Relaxed structures: DyCoSi

In DyCoSi, every Co atom was replaced by Mn or Ru. Each began in the structure of DyCoSi, and the atoms and the lattice relaxed within its symmetry.

DyMnSi (Pnma), spin-polarized, relaxed in PBE:
{"group": "Pnma", "cell": {"a": 7.051, "b": 4.196, "c": 7.18}, "sites": [["Dy", "4c", 0.0039, 0.75, 0.3158], ["Mn", "4c", 0.1378, 0.25, 0.0588], ["Si", "4c", 0.202, 0.75, 0.8891]]}

DyRuSi (Pnma), spin-polarized, relaxed in PBE:
{"group": "Pnma", "cell": {"a": 7.063, "b": 4.351, "c": 7.007}, "sites": [["Dy", "4c", 0.014, 0.75, 0.3157], ["Ru", "4c", 0.1508, 0.25, 0.0682], ["Si", "4c", 0.1941, 0.75, 0.8932]]}

DyRuSi (Pnma), held on the lattice of DyCoSi, spin-polarized, relaxed in PBE:
{"group": "Pnma", "cell": {"a": 6.944, "b": 4.209, "c": 6.739}, "sites": [["Dy", "4c", 0.0119, 0.75, 0.3228], ["Ru", "4c", 0.1496, 0.25, 0.0689], ["Si", "4c", 0.1951, 0.75, 0.8909]]}
